Crystal record: C7H8N4Te (P21)

This crystal was derived from C7H8N4S (P21) by replacing S by Te.

r2SCAN+D3(BJ): meta-GGA DFT (our DFT code), gave the structure
HSE06+D3(BJ): hybrid DFT (our DFT code), relaxed for itself

Computing times, on virtual CPUs of a shared AMD EPYC server
Method | k-points | One run
r2SCAN+D3(BJ) (our DFT code) | 5×4×1 | 1.9 min on 1 CPU
r2SCAN+rVV10 (VASP) | 5×4×1 | not given
rMGGAC (VASP) | 5×4×1 | not given
DSH (our DFT code) | 3×2×1 | 2 min on 1 CPU
HSE06+D3(BJ) (our DFT code) | 4×3×1 | 98 s on 2 CPUs
One run is the wall time to compute the 40-atom cell from scratch, at fixed geometry with those k-points, plus any analysis of its bands, orbitals and charges, which differs between methods. One run of DSH (our DFT code) leaves out the run for its permittivity. Semilocal runs correct the energies, forces and stresses of HSE06+D3(BJ) (our DFT code) for a coarse k-mesh, and a single run's time leaves them out.

Spin-orbit coupling is left out of the properties listed below, though the crystal holds Te. The formation energy's elemental references include diamond-cubic C. HSE06+D3(BJ) (our DFT code): In tests on layered crystals, this functional made a layer's own lattice about 1% too small, and put the layers about 3% too close. The HSE06+D3(BJ) k-mesh is coarse, which can put its gap about 0.05 eV off.

Monoclinic, P21 (No. 4), with a = 4.376 Å, b = 5.767 Å, c = 17.450 Å, β = 90.0°
H 2a (0.309, 0.024, 0.7520), 2a (0.207, 0.304, 0.6409), 2a (0.211, 0.782, 0.1259), 2a (0.579, 0.857, 0.0939), 2a (0.785, 0.446, 0.0118), 2a (0.349, 0.210, 0.0273), 2a (0.983, 0.108, 0.0524), 2a (0.035, 0.592, 0.5637)
C 2a (0.251, 0.268, 0.3623), 2a (0.354, 0.249, 0.2862), 2a (0.557, 0.370, 0.2371), 2a (0.247, 0.062, 0.2414), 2a (0.045, 0.424, 0.6660), 2a (0.353, 0.926, 0.1072), 2a (0.216, 0.054, 0.0393)
N 2a (0.049, 0.097, 0.3814), 2a (0.045, 0.899, 0.2631), 2a (0.385, 0.079, 0.1727), 2a (0.574, 0.267, 0.1695)
Te 2a (0.613, 0.018, 0.5605)

Method | Band gap (eV) | Formation energy (eV/atom) | Volume per atom (Å³) | Bulk modulus (GPa)
r2SCAN+D3(BJ) | 1.70 | −0.001 | 11.01 | 6
HSE06+D3(BJ) | 2.36 | 0.020 | 11.01 | n/a

In r2SCAN+D3(BJ) the gap is nearly direct; the valence edge is mainly Te p; the conduction edge is mainly C p and N p. The hybrid DSH in our DFT code disagrees on the band gap, giving 3.37 eV. rVV10 in the program VASP has no result, as its relaxation didn't settle in 14 steps.

At 0 K, rVV10 in our DFT code finds no imaginary vibration at the zone centre.